Computed properties of ZrWGe (P-62m)

ZrWGe was modelled from TiWGe (P-62m; itself made from TiCoSi by substitution) by replacing Ti by Zr.

We optimised the atoms and lattice with plane-wave r2SCAN in our DFT code, keeping the symmetry. We then ran the hybrid HSE06 (our DFT code) on the result. For comparison we relaxed it with PBEsol (our DFT code).

Computing times, on virtual CPUs of a shared Intel Xeon server
Method | k-points | One run
r2SCAN (our DFT code) | 5×5×10 | 2.5 min on 1 CPU
PBEsol (our DFT code) | 5×5×10 | 79 s on 1 CPU
revTPSS (VASP) | 5×5×10 | not given
HSE06 (our DFT code) | 5×5×10 | 2.6 min on 6 CPUs
HSE03 (our DFT code) | 5×5×10 | 3.6 min on 6 CPUs
One run is the wall time to compute the 9-atom cell from scratch, at fixed geometry with those k-points, plus any analysis of its bands, orbitals and charges, which differs between methods.

HSE06 tends to make a metal's bands too wide and its moments too large, so a GGA is often nearer to measurement. The density of states is a broadened average over interpolated bands, and can be 20% or more from the value at the Fermi level itself.

Formation energy (eV/atom): r2SCAN gives −0.383, PBEsol gives −0.416
Volume per atom (Å³): r2SCAN gives 17.41, PBEsol gives 17.05
Bulk modulus (GPa): PBEsol gives 192
Density of states at E_F (states/eV per atom): r2SCAN gives 1.02, HSE06 gives 0.79, PBEsol gives 1.05
Shear modulus (GPa): PBEsol gives 83
Debye temperature from elasticity (K): PBEsol gives 350

It has no band gap in r2SCAN, and the states at the Fermi level are mainly W d and Zr d. It has none in HSE06 or HSE03 either.

At 0 K, r2SCAN finds no imaginary vibration in a supercell of 144 atoms.

The crystal is hexagonal (P-62m). Its primitive cell in JSON:
{"lattice_angstrom": [[7.1413, 0.0, 0.0], [-3.5707, 6.1846, 0.0], [0.0, 0.0, 3.5471]], "species": ["Zr", "Zr", "Zr", "Ge", "Ge", "Ge", "W", "W", "W"], "fractional": [[0.6039, 0.6039, 0.5], [0.3961, 0.0, 0.5], [0.0, 0.3961, 0.5], [0.6667, 0.3333, 0.0], [0.3333, 0.6667, 0.0], [0.0, 0.0, 0.5], [0.7432, 0.0, 0.0], [0.2568, 0.2568, 0.0], [0.0, 0.7432, 0.0]]}